Relaxed structures: CdMgS2

In CdMgS2, one Cd atom in 9 was replaced by Mn, Cu or Ga. All runs used one cell of 36 atoms, in which the atoms and the lattice relaxed.

Mn substituting for Cd in CdMgS2 (P3m1), 1 in 9, spin-polarized, relaxed in PBE:
{"group": "R3m", "cell": {"a": 12.328, "c": 19.939}, "sites": [["Cd", "3a", 0, 0, 0.1675], ["Cd", "3a", 0, 0, 0.5011], ["Cd", "18c", 0, 0.3318, 0.8341], ["Mg", "9b", 0.2207, 0.1104, 0.9973], ["Mg", "9b", 0.221, 0.1105, 0.6673], ["Mg", "9b", 0.2222, 0.4443, 0.9988], ["Mn", "3a", 0, 0, 0.8342], ["S", "3a", 0, 0, 0.2958], ["S", "3a", 0, 0, 0.6292], ["S", "3a", 0, 0, 0.9563], ["S", "9b", 0.2116, 0.1058, 0.7917], ["S", "9b", 0.222, 0.111, 0.1213], ["S", "9b", 0.222, 0.444, 0.1225], ["S", "18c", 0.0008, 0.3336, 0.2961]]}

Cu substituting for Cd in CdMgS2 (P3m1), 1 in 9, spin-polarized, relaxed in PBE:
{"group": "R3m", "cell": {"a": 12.264, "c": 19.971}, "sites": [["Cd", "3a", 0, 0, 0.1682], ["Cd", "3a", 0, 0, 0.5003], ["Cd", "18c", 0.0044, 0.3372, 0.501], ["Cu", "3a", 0, 0, 0.8356], ["Mg", "9b", 0.2184, 0.1092, 0.997], ["Mg", "9b", 0.2195, 0.1098, 0.6678], ["Mg", "9b", 0.2219, 0.4437, 0.9989], ["S", "3a", 0, 0, 0.296], ["S", "3a", 0, 0, 0.6278], ["S", "3a", 0, 0, 0.9542], ["S", "9b", 0.2034, 0.1017, 0.7922], ["S", "9b", 0.2214, 0.4428, 0.1225], ["S", "9b", 0.2221, 0.1111, 0.121], ["S", "18c", 0.0011, 0.3341, 0.296]]}

Ga substituting for Cd in CdMgS2 (P3m1), 1 in 9, spin-polarized, relaxed in PBE:
{"group": "R3m", "cell": {"a": 12.367, "c": 19.982}, "sites": [["Cd", "3a", 0, 0, 0.1671], ["Cd", "3a", 0, 0, 0.5014], ["Cd", "18c", 0.0005, 0.3335, 0.8342], ["Ga", "3a", 0, 0, 0.8326], ["Mg", "9b", 0.2218, 0.1109, 0.3325], ["Mg", "9b", 0.2219, 0.111, 0.6661], ["Mg", "9b", 0.2221, 0.111, 0.998], ["S", "3a", 0, 0, 0.2955], ["S", "3a", 0, 0, 0.6298], ["S", "3a", 0, 0, 0.9575], ["S", "9b", 0.2147, 0.1073, 0.7911], ["S", "9b", 0.222, 0.111, 0.456], ["S", "9b", 0.2221, 0.111, 0.1215], ["S", "18c", 0, 0.3336, 0.9628]]}
